Relaxed structures: WMo3STe7

Shear strain was applied to WMo3STe7 between [010] and [001]. The strain is the decrease of the right angle between them, in hundredths of a radian. Indices refer to the conventional cell of the ordered crystal (Pm). Only the atoms relaxed in the strained cells.

WMo3STe7 (Pm), relaxed in r2SCAN+D3(BJ) (VASP):
{"group": "Pm", "cell": {"a": 6.19, "b": 3.456, "c": 13.936, "beta": 91.61}, "sites": [["Mo", "1a", 0.6929, 0, 0.4871], ["Mo", "1b", 0.3343, 0.5, 0.5022], ["Mo", "1b", 0.7926, 0.5, 0.0051], ["S", "1a", 0.5677, 0, 0.0876], ["Te", "1a", 0.0801, 0, 0.3917], ["Te", "1a", 0.4439, 0, 0.6435], ["Te", "1a", 0.8998, 0, 0.8652], ["Te", "1b", 0.0778, 0.5, 0.1575], ["Te", "1b", 0.4033, 0.5, 0.8976], ["Te", "1b", 0.5816, 0.5, 0.3449], ["Te", "1b", 0.9471, 0.5, 0.6011], ["W", "1a", 0.179, 0, 0.0164]]}

WMo3STe7 (Pm), relaxed in rev-vdW-DF2 (VASP):
{"group": "Pm", "cell": {"a": 6.211, "b": 3.454, "c": 13.845, "beta": 91.36}, "sites": [["Mo", "1a", 0.6891, 0, 0.4859], ["Mo", "1b", 0.3321, 0.5, 0.5015], ["Mo", "1b", 0.7952, 0.5, 0.0063], ["S", "1a", 0.5692, 0, 0.0889], ["Te", "1a", 0.0775, 0, 0.3904], ["Te", "1a", 0.4406, 0, 0.6452], ["Te", "1a", 0.9051, 0, 0.864], ["Te", "1b", 0.0781, 0.5, 0.1608], ["Te", "1b", 0.4083, 0.5, 0.8969], ["Te", "1b", 0.5784, 0.5, 0.3413], ["Te", "1b", 0.9432, 0.5, 0.6012], ["W", "1a", 0.1833, 0, 0.0176]]}

WMo3STe7 (Pm), relaxed in optB88-vdW (CP2K):
{"group": "Pm", "cell": {"a": 6.249, "b": 3.528, "c": 14.338, "beta": 90.95}, "sites": [["Mo", "1a", 0.6877, 0, 0.4873], ["Mo", "1b", 0.3334, 0.5, 0.5032], ["Mo", "1b", 0.7953, 0.5, 0.005], ["S", "1a", 0.5696, 0, 0.085], ["Te", "1a", 0.0814, 0, 0.3932], ["Te", "1a", 0.4365, 0, 0.6431], ["Te", "1a", 0.9047, 0, 0.8664], ["Te", "1b", 0.0798, 0.5, 0.1555], ["Te", "1b", 0.4074, 0.5, 0.8982], ["Te", "1b", 0.5832, 0.5, 0.3466], ["Te", "1b", 0.9394, 0.5, 0.6005], ["W", "1a", 0.1814, 0, 0.0161]]}

WMo3STe7 (Pm), +2.25% shear strain between [010] and [001], relaxed in r2SCAN+D3(BJ) (VASP):
12
Lattice="-0.0015 -0.1454 6.1876 3.4562 0.0391 -0.0001 0.1558 13.9419 -0.0198" pbc="T T T"
Te 1.72 2.206 0.478
Te 0.076 5.449 0.487
W 0.01 0.205 1.112
Mo 1.795 6.971 2.053
Te 1.905 12.478 2.488
Te 3.505 8.943 2.723
S 3.452 1.18 3.513
Te 1.818 4.742 3.592
Mo 3.525 6.726 4.272
Mo 1.734 -0.021 4.91
Te 0.182 11.935 5.561
Te 1.784 8.259 5.838

WMo3STe7 (Pm), +2.25% shear strain between [010] and [001], relaxed in rev-vdW-DF2 (VASP):
12
Lattice="-0.0015 -0.1381 6.209 3.4545 0.0389 0 0.1557 13.8435 -0.0058" pbc="T T T"
Te 1.721 2.236 0.481
Te 0.073 5.393 0.482
W 0.011 0.221 1.136
Mo 1.793 6.914 2.061
Te 1.905 12.383 2.53
Te 3.502 8.907 2.732
S 3.452 1.193 3.531
Te 1.817 4.661 3.592
Mo 3.523 6.668 4.277
Mo 1.735 0 4.936
Te 0.183 11.838 5.615
Te 1.782 8.209 5.853

WMo3STe7 (Pm), +2.25% shear strain between [010] and [001], relaxed in optB88-vdW (CP2K):
12
Lattice="-0.0016 -0.1139 6.2479 3.5285 0.0403 0.0002 0.159 14.3385 0.0602" pbc="T T T"
Te 1.752 2.241 0.506
Te 0.082 5.628 0.534
W 0.007 0.212 1.137
Mo 1.835 7.196 2.111
Te 1.944 12.855 2.605
Te 3.58 9.209 2.759
S 3.522 1.195 3.564
Te 1.86 4.921 3.667
Mo 3.602 6.947 4.324
Mo 1.769 0.003 4.972
Te 0.185 12.322 5.711
Te 1.822 8.521 5.899

WMo3STe7 (Pm), +4.5% shear strain between [010] and [001], relaxed in r2SCAN+D3(BJ) (VASP):
12
Lattice="-0.003 -0.1454 6.1876 3.4562 0.0783 -0.0001 0.3116 13.9419 -0.0198" pbc="T T T"
Te 1.718 2.232 0.464
Te 0.146 5.445 0.502
W 0.027 0.215 1.098
Mo 1.854 6.981 2.069
Te 2.09 12.509 2.473
Te 3.546 8.971 2.739
S 3.455 1.227 3.498
Te 1.902 4.751 3.604
Mo 3.587 6.755 4.286
Mo 1.748 0.009 4.895
Te 0.371 11.946 5.546
Te 1.831 8.266 5.852

WMo3STe7 (Pm), +4.5% shear strain between [010] and [001], relaxed in rev-vdW-DF2 (VASP):
12
Lattice="-0.003 -0.1381 6.209 3.4545 0.0777 0 0.3114 13.8435 -0.0058" pbc="T T T"
Te 1.725 2.264 0.465
Te 0.138 5.388 0.498
W 0.032 0.232 1.121
Mo 1.847 6.922 2.078
Te 2.093 12.415 2.514
Te 3.539 8.933 2.748
S 3.46 1.242 3.515
Te 1.895 4.668 3.606
Mo 3.58 6.694 4.292
Mo 1.754 0.031 4.92
Te 0.377 11.851 5.599
Te 1.826 8.214 5.868

WMo3STe7 (Pm), +4.5% shear strain between [010] and [001], relaxed in optB88-vdW (CP2K):
12
Lattice="-0.0031 -0.1139 6.2479 3.5285 0.0805 0.0003 0.3181 14.3385 0.0602" pbc="T T T"
Te 1.743 2.265 0.489
Te 0.16 5.627 0.552
W 0.018 0.217 1.119
Mo 1.9 7.211 2.129
Te 2.128 12.883 2.587
Te 3.625 9.242 2.778
S 3.52 1.239 3.547
Te 1.951 4.935 3.682
Mo 3.67 6.981 4.342
Mo 1.779 0.03 4.954
Te 0.375 12.329 5.693
Te 1.875 8.533 5.916

WMo3STe7 (Pm), +6.75% shear strain between [010] and [001], relaxed in r2SCAN+D3(BJ) (VASP):
12
Lattice="-0.0046 -0.1454 6.1876 3.4562 0.1174 -0.0002 0.4674 13.9419 -0.0198" pbc="T T T"
Te 1.757 2.275 0.352
Te 3.632 5.542 0.627
W 0.088 0.241 0.979
Mo 1.867 6.975 2.189
Te 2.322 12.557 2.352
Te 3.537 8.98 2.865
S 0.048 1.176 3.379
Te 1.94 4.743 3.708
Mo 3.604 6.761 4.407
Mo 1.809 0.059 4.773
Te 0.61 11.978 5.424
Te 1.832 8.254 5.971

WMo3STe7 (Pm), +6.75% shear strain between [010] and [001], relaxed in rev-vdW-DF2 (VASP):
12
Lattice="-0.0046 -0.1381 6.209 3.4545 0.1166 0 0.4671 13.8435 -0.0058" pbc="T T T"
Te 1.762 2.303 0.351
Te 3.623 5.487 0.629
W 0.091 0.255 0.995
Mo 1.862 6.92 2.204
Te 2.324 12.461 2.386
Te 3.532 8.944 2.882
S 0.052 1.19 3.391
Te 1.936 4.663 3.712
Mo 3.599 6.702 4.419
Mo 1.812 0.079 4.792
Te 0.614 11.88 5.471
Te 1.828 8.205 5.993

WMo3STe7 (Pm), +6.75% shear strain between [010] and [001], relaxed in optB88-vdW (CP2K):
12
Lattice="-0.0047 -0.1139 6.2479 3.5285 0.1208 0.0005 0.4771 14.3385 0.0602" pbc="T T T"
Te 1.762 2.301 0.438
Te 0.212 5.615 0.609
W 0.057 0.237 1.065
Mo 1.938 7.212 2.185
Te 2.342 12.925 2.532
Te 3.642 9.261 2.836
S 3.546 1.298 3.493
Te 2.014 4.935 3.73
Mo 3.71 6.999 4.396
Mo 1.816 0.071 4.898
Te 0.593 12.35 5.638
Te 1.898 8.53 5.971
